Crystal record: Cs2TaSCl5 (I4mm)

This crystal was modelled from Rb2TaSCl5 (I4mm) by replacing Rb by Cs.

We optimised the atoms and lattice with plane-wave r2SCAN in our DFT code, keeping the symmetry. We then ran the hybrid HSE06 (VASP) and PBEsol+SOC (GPAW) on the result. For comparison we relaxed it with PBEsol (our DFT code).

Computing times, on virtual CPUs of a shared AMD EPYC server
Method | k-points | One run
r2SCAN (our DFT code) | 5×5×5 | 71 s on 1 CPU
PBEsol (our DFT code) | 5×5×5 | 40 s on 1 CPU
PBEsol+SOC (GPAW) | 5×5×5 | not given
TPSS (Quantum ESPRESSO) | 5×5×5 | not given
HSE06 (VASP) | 3×3×3 | not given
DD-RSH-CAM (our DFT code) | 3×3×3 | 90 s on 1 CPU
HSE06+BSE (VASP) | 5×5×5 | not given
One run is the wall time to compute the 9-atom cell from scratch, at fixed geometry with those k-points, plus any analysis of its bands, orbitals and charges, which differs between methods. One run of DD-RSH-CAM (our DFT code) leaves out the run for its permittivity. The time of a method with +BSE in its name includes its semilocal bands and screening, but not the run whose gap it borrows.

The formation energy's elemental references include the S8 molecule.

data_Cs2TaSCl5
_symmetry_space_group_name_H-M 'I4mm'
_symmetry_Int_Tables_number 107
_cell_length_a 7.277
_cell_length_b 7.277
_cell_length_c 10.722
_cell_angle_alpha 90
_cell_angle_beta 90
_cell_angle_gamma 90
loop_
_atom_site_label
_atom_site_fract_x
_atom_site_fract_y
_atom_site_fract_z
S1 0 0 0.0249
Cl1 0 0 0.4729
Cl2 0.2326 0.2326 0.2541
Cs1 0 0.5 0.0007
Ta1 0 0 0.2305

Ta has 5 Cl at 2.41 to 2.60 and 1 S at 2.20 Å.

Property | Method and value
Band gap (eV) | r2SCAN gives 2.66, HSE06 gives 3.45, PBEsol gives 2.23, PBEsol+SOC gives 2.20
Formation energy (eV/atom) | r2SCAN gives −1.921, PBEsol gives −1.699
Volume per atom (Å³) | r2SCAN gives 31.55, PBEsol gives 30.16
Mean static permittivity | r2SCAN gives 5.9, PBEsol gives 6.8
Bulk modulus (GPa) | PBEsol gives 11
Harmonic-mean electron mass (m_e) | PBEsol gives 1.692

In r2SCAN the gap is indirect; the valence edge is mainly S p and Cl p; the conduction edge is mainly Ta d. The hybrid DD-RSH-CAM in our DFT code disagrees on the band gap, giving 5.09 eV. N12 in the program VASP disagrees on the harmonic-mean electron mass, giving 2.222 m_e. Excitons were added by the Bethe-Salpeter equation (HSE06+BSE, in VASP), on r2SCAN bands moved rigidly to the gap of HSE06. In tests, such excitons' binding energies lay 10 to 90% above those of published calculations. The ions are held still. In a polar crystal their screening weakens the real binding, at times severalfold if it is well under 1 eV. HSE06's gap is often 1 to 3 eV too narrow in a wide-gap crystal, and about 1 eV in a thin film, which puts the excitons too low by as much, and an index up to 15% too high. In HSE06+BSE, the lowest direct exciton's binding energy is 2.06 eV and the lowest bright exciton's energy is 2.35 eV. The binding energy counts from the smallest direct gap, and that exciton is dark or weak.

At 0 K, r2SCAN finds no imaginary vibration at the zone centre.